Relaxed structures: Sc2ZrPd

One point defect at a time was put into Sc2ZrPd: Sc vacancy; Sc-on-Zr antisite; Pd-on-Zr antisite. The perfect cell has 32 atoms. Its lattice was held, and the atoms relaxed.

A neutral Sc vacancy in Sc2ZrPd (P4/mmm), 32-atom cell, relaxed in r2SCAN:
{"group": "I4mm", "cell": {"a": 9.381, "c": 15.085}, "sites": [["Pd", "8d", 0, 0.2447, 0.7475], ["Pd", "8d", 0, 0.2542, 0.2527], ["Sc", "2a", 0, 0, 0.3437], ["Sc", "2a", 0, 0, 0.6432], ["Sc", "2a", 0, 0, 0.8574], ["Sc", "4b", 0, 0.5, 0.1447], ["Sc", "4b", 0, 0.5, 0.3551], ["Sc", "8c", 0.246, 0.246, 0.1461], ["Sc", "8c", 0.2481, 0.2481, 0.8586], ["Zr", "8d", 0, 0.2595, 0.5002], ["Zr", "8d", 0, 0.2607, 0.9982]]}

A neutral Sc vacancy in Sc2ZrPd (P4/mmm), 32-atom cell, relaxed in PBEsol:
{"group": "I4mm", "cell": {"a": 9.279, "c": 14.83}, "sites": [["Pd", "8d", 0, 0.2448, 0.7474], ["Pd", "8d", 0, 0.2512, 0.2523], ["Sc", "2a", 0, 0, 0.3493], ["Sc", "2a", 0, 0, 0.6404], ["Sc", "2a", 0, 0, 0.8578], ["Sc", "4b", 0, 0.5, 0.1439], ["Sc", "4b", 0, 0.5, 0.3556], ["Sc", "8c", 0.2461, 0.2461, 0.1448], ["Sc", "8c", 0.2484, 0.2484, 0.8593], ["Zr", "8d", 0, 0.2582, 0.9987], ["Zr", "8d", 0, 0.2585, 0.5002]]}

A neutral Sc-on-Zr antisite in Sc2ZrPd (P4/mmm), 32-atom cell, relaxed in r2SCAN:
{"group": "I4/mmm", "cell": {"a": 9.381, "c": 15.085}, "sites": [["Pd", "4d", 0, 0.5, 0.25], ["Pd", "4e", 0, 0, 0.2486], ["Pd", "8f", 0.25, 0.25, 0.25], ["Sc", "2a", 0, 0, 0], ["Sc", "16n", 0, 0.2499, 0.3566], ["Sc", "16n", 0, 0.2521, 0.1441], ["Zr", "2b", 0, 0, 0.5], ["Zr", "4c", 0, 0.5, 0], ["Zr", "8h", 0.2465, 0.2465, 0.5]]}

A neutral Sc-on-Zr antisite in Sc2ZrPd (P4/mmm), 32-atom cell, relaxed in PBEsol:
{"group": "I4/mmm", "cell": {"a": 9.279, "c": 14.83}, "sites": [["Pd", "4d", 0, 0.5, 0.25], ["Pd", "4e", 0, 0, 0.2488], ["Pd", "8f", 0.25, 0.25, 0.25], ["Sc", "2a", 0, 0, 0], ["Sc", "16n", 0, 0.25, 0.3576], ["Sc", "16n", 0, 0.2521, 0.1424], ["Zr", "2b", 0, 0, 0.5], ["Zr", "4c", 0, 0.5, 0], ["Zr", "8h", 0.2465, 0.2465, 0.5]]}

A neutral Pd-on-Zr antisite in Sc2ZrPd (P4/mmm), 32-atom cell, relaxed in r2SCAN:
{"group": "I4/mmm", "cell": {"a": 9.381, "c": 15.085}, "sites": [["Pd", "2a", 0, 0, 0], ["Pd", "4d", 0, 0.5, 0.25], ["Pd", "4e", 0, 0, 0.2492], ["Pd", "8f", 0.25, 0.25, 0.25], ["Sc", "16n", 0, 0.2434, 0.1342], ["Sc", "16n", 0, 0.2522, 0.3525], ["Zr", "2b", 0, 0, 0.5], ["Zr", "4c", 0, 0.5, 0], ["Zr", "8h", 0.2384, 0.2384, 0.5]]}

A neutral Pd-on-Zr antisite in Sc2ZrPd (P4/mmm), 32-atom cell, relaxed in PBEsol:
{"group": "I4/mmm", "cell": {"a": 9.279, "c": 14.83}, "sites": [["Pd", "2a", 0, 0, 0], ["Pd", "4d", 0, 0.5, 0.25], ["Pd", "4e", 0, 0, 0.2493], ["Pd", "8f", 0.25, 0.25, 0.25], ["Sc", "16n", 0, 0.2436, 0.1331], ["Sc", "16n", 0, 0.2519, 0.3535], ["Zr", "2b", 0, 0, 0.5], ["Zr", "4c", 0, 0.5, 0], ["Zr", "8h", 0.2384, 0.2384, 0.5]]}
